HfWAlC (P-6m2)

HfWAlC was derived from HfMoAlC (P-6m2; itself made from Nb2AlC by substitution) by replacing Mo by W.

How was it computed?
PBE: plane-wave DFT (GPAW), gave the structure
MACE-MPA-0: machine-learned potential, relaxed for itself

Computing times, on virtual CPUs of a shared server
Method | k-points | One run
PBE (GPAW) | 14×14×3 | 2.6 min on 4 CPUs
r2SCAN (GPAW) | 14×14×3 | 5.3 min on 4 CPUs
MACE-MPA-0 | n/a | under 1 s on 1 CPU
One run is the wall time to compute the 8-atom cell from scratch, at fixed geometry with those k-points, plus any analysis of its bands, orbitals and charges, which differs between methods.

The density of states is a broadened average over interpolated bands, and can be 20% or more from the value at the Fermi level itself. The formation energy's elemental references include diamond-cubic C.

Where are the atoms?
The crystal is hexagonal (P-6m2). Its primitive cell in JSON:
{"lattice_angstrom": [[-3.1371, 0.0, 0.0], [1.5685, -2.7168, 0.0], [0.0, 0.0, 13.9358]], "species": ["C", "C", "Al", "Al", "W", "W", "Hf", "Hf"], "fractional": [[0.0, 0.0, 0.7643], [0.0, 0.0, 0.2357], [0.3333, 0.6667, 0.5], [0.6667, 0.3333, 0.0], [0.3333, 0.6667, 0.8468], [0.3333, 0.6667, 0.1532], [0.6667, 0.3333, 0.3302], [0.6667, 0.3333, 0.6698]]}

What is known of its stability?
At 0 K, MACE-MPA-0 finds no imaginary vibration in a supercell of 32 atoms.

What does the calculation predict?
Property | Method and value
Formation energy (eV/atom) | PBE gives −0.389, MACE-MPA-0 gives −0.411
Volume per atom (Å³) | PBE gives 14.85, MACE-MPA-0 gives 14.69
Bulk modulus (GPa) | MACE-MPA-0 gives 189
Density of states at E_F (states/eV per atom) | PBE gives 0.55

It has no band gap in PBE, and the states at the Fermi level are mainly W d and Hf d.